Cubic Tl4AsBi3 from first principles

This crystal was derived from Ga4AsBi3 (P-43m) by replacing Ga by Tl.

The geometry is from r2SCAN (our DFT code, 500 eV cutoff) under symmetry constraints. Values from PBEsol (our DFT code), the machine-learned potential SevenNet-0 and OFR2 (VASP) follow a separate relaxation.

Computing times, on virtual CPUs of a shared Intel Xeon server
Method | k-points | One run
r2SCAN (our DFT code) | 6×6×6 | 2.2 min on 1 CPU
PBEsol (our DFT code) | 6×6×6 | 84 s on 1 CPU
r2SCAN+D3(BJ) (VASP) | 6×6×6 | not given
OFR2 (VASP) | 6×6×6 | not given
HISS (our DFT code) | 6×6×6 | 1.7 min on 8 CPUs
HSE06 (our DFT code) | 6×6×6 | 96 s on 8 CPUs
SevenNet-0 | n/a | under 1 s on 1 CPU
One run is the wall time to compute the 8-atom cell from scratch, at fixed geometry with those k-points, plus any analysis of its bands, orbitals and charges, which differs between methods.

OFR2 is an orbital-free form of r2SCAN, made for metals, which takes the density's Laplacian in place of the kinetic energy density. The density of states is a broadened average over interpolated bands, and can be 20% or more from the value at the Fermi level itself.

The crystal is cubic (P-43m). Its primitive cell in extended XYZ format, in Å:
8
Lattice="6.748 0 0 0 6.748 0 0 0 6.748" pbc="T T T"
Tl 1.602 1.602 1.602
Tl 1.602 5.146 5.146
Tl 5.146 5.146 1.602
Tl 5.146 1.602 5.146
As 0 0 0
Bi 0 3.374 3.374
Bi 3.374 0 3.374
Bi 3.374 3.374 0

At 0 K, r2SCAN finds a vibration that is very soft or unstable, though the hybrid HISS in our DFT code finds no imaginary vibration at the zone centre. In r2SCAN it is unstable against its elements.

Formation energy (eV/atom): r2SCAN gives 0.159, PBEsol gives 0.230, SevenNet-0 gives 0.180, OFR2 gives 0.189
Volume per atom (Å³): r2SCAN gives 38.41, PBEsol gives 37.60, SevenNet-0 gives 40.30, OFR2 gives 37.49
Bulk modulus (GPa): SevenNet-0 gives 36
Density of states at E_F (states/eV per atom): r2SCAN gives 0.20, PBEsol gives 0.24, OFR2 gives 0.22
Shear modulus (GPa): SevenNet-0 gives 8
Debye temperature from elasticity (K): SevenNet-0 gives 98
Highest phonon at Γ (cm⁻¹): r2SCAN gives 154, PBEsol gives 157, SevenNet-0 gives 155

It has no band gap in r2SCAN. It has none in HISS or HSE06 either. The hybrid HISS in our DFT code disagrees on the Debye temperature from elasticity, giving 131 K.